Relaxed structures: ZnO

In ZnO, a fraction x of the Zn atoms was replaced by Cd. Every composition used one cell of 8 atoms with 4 of these sites, and the atoms and the lattice relaxed.

ZnCd3O4 (P-43m), relaxed in PBEsol (VASP):
{"group": "P-43m", "cell": {"a": 4.938}, "sites": [["Cd", "3d", 0, 0, 0.5], ["O", "4e", 0.2684, 0.2684, 0.7316], ["Zn", "1b", 0.5, 0.5, 0.5]]}
